Relaxed structures: Mg2CdZn2O5

One point defect at a time was put into Mg2CdZn2O5: O vacancy (next to 1 Mg and 3 Zn); O vacancy (next to 4 Mg); Cd-on-Zn antisite (site 2 of 2). The perfect cell has 30 atoms. Its lattice was held, and the atoms relaxed.

Mg2CdZn2O5 (Cm), relaxed in PBE (VASP):
{"group": "Cm", "cell": {"a": 5.752, "b": 3.321, "c": 13.914, "beta": 97.92}, "sites": [["Cd", "2a", 0.4016, 0, 0.2048], ["Mg", "2a", 0.0984, 0.5, 0.7951], ["Mg", "2a", 0.2012, 0, 0.6036], ["O", "2a", 0.0435, 0, 0.1306], ["O", "2a", 0.1464, 0.5, 0.9391], ["O", "2a", 0.2493, 0, 0.748], ["O", "2a", 0.3532, 0.5, 0.5595], ["O", "2a", 0.4556, 0, 0.3672], ["Zn", "2a", 0.3048, 0.5, 0.4147], ["Zn", "2a", 0.4959, 0.5, 0.9875]]}

A neutral O vacancy (next to 1 Mg and 3 Zn) in Mg2CdZn2O5 (Cm), 30-atom cell, relaxed in PBE (VASP):
29
Lattice="-4.9812 -2.8759 0 4.9812 -2.8759 0 1.6604 0.9586 13.7815" pbc="T T T"
O -1.641 -2.865 1.783
O 1.638 -2.864 1.781
O -0.001 -0.025 1.781
Cd -0.001 -3.856 2.808
Cd 3.302 -3.825 2.808
Cd 1.676 -0.949 2.809
O 0.001 -3.835 5.057
O 3.321 -3.833 5.057
O 1.663 -0.957 5.057
Zn -3.319 -1.916 5.711
Zn 0.001 -1.916 5.707
Zn 3.323 -1.917 5.711
O -3.32 -1.917 7.719
O 0.001 -1.917 7.717
O 3.322 -1.917 7.719
Mg -1.658 -2.875 8.32
Mg 1.661 -2.876 8.32
Mg 0.001 0.001 8.32
O -1.666 -2.879 10.324
O 1.661 -2.868 10.324
O 0.007 -0.003 10.324
Mg 1.661 -0.958 10.949
Mg 0.001 -3.834 10.984
Mg -1.66 -0.958 10.984
O -0.001 -3.836 12.967
O -1.662 -0.959 12.967
Zn 0.094 -1.863 13.594
Zn 3.22 -1.861 13.592
Zn 1.659 0.844 13.592

A neutral O vacancy (next to 4 Mg) in Mg2CdZn2O5 (Cm), 30-atom cell, spin-polarized, relaxed in PBE (VASP):
29
Lattice="-4.9812 -2.8759 0 4.9812 -2.8759 0 1.6604 0.9586 13.7815" pbc="T T T"
O -1.662 -2.877 1.799
O 1.661 -2.874 1.8
O 0.002 -0.001 1.8
Cd 0 -3.834 2.825
Cd -1.66 -0.959 2.825
Cd 1.661 -0.959 2.832
O -0.001 -3.833 5.063
O -1.66 -0.961 5.063
O 1.663 -0.957 5.067
Zn 1.658 -4.79 5.699
Zn 0.003 -1.915 5.699
Zn 3.323 -1.921 5.699
O 1.66 -4.792 7.713
O 0 -1.917 7.713
O 3.321 -1.918 7.713
Mg -1.661 -2.876 8.261
Mg 1.661 -2.876 8.305
Mg 0 0 8.305
O 1.66 -2.876 10.306
O 0 0 10.306
Mg 0.062 -3.87 10.98
Mg 3.321 -3.763 10.98
Mg 1.598 -0.995 10.981
O 0.002 -3.836 12.941
O 3.32 -3.832 12.941
O 1.658 -0.96 12.941
Zn -3.315 -1.921 13.623
Zn -0.007 -1.921 13.622
Zn 3.32 -1.91 13.623

A neutral Cd-on-Zn antisite (site 2 of 2) in Mg2CdZn2O5 (Cm), 30-atom cell, relaxed in PBE (VASP):
30
Lattice="-4.9812 -2.8759 0 4.9812 -2.8759 0 1.6604 0.9586 13.7815" pbc="T T T"
O -1.675 -2.866 1.769
O 1.661 -2.893 1.769
O 0.017 0.01 1.774
Cd -0.014 -3.824 2.776
Cd -1.646 -0.95 2.776
Cd 1.663 -0.976 2.776
O -0.156 -3.744 4.985
O 1.66 -1.139 4.985
O -1.505 -0.869 4.985
Cd -3.322 -1.918 5.658
Zn -0.001 -1.917 5.741
Zn 3.321 -1.918 5.741
O -0.001 -1.917 7.735
O 3.321 -1.918 7.735
O -3.321 -1.917 7.859
Mg -1.651 -2.882 8.366
Mg 1.659 -2.865 8.366
Mg -0.01 -0.005 8.367
O -1.651 -2.883 10.342
O 1.659 -2.865 10.342
O -0.009 -0.005 10.342
Mg 0.005 -3.837 10.977
Mg -1.666 -0.962 10.971
Mg 1.66 -0.953 10.977
O 0.002 -3.835 12.949
O -1.662 -0.96 12.939
O 1.661 -0.957 12.949
Zn -3.318 -1.915 13.596
Zn -0.003 -1.915 13.59
Zn 3.321 -1.921 13.59
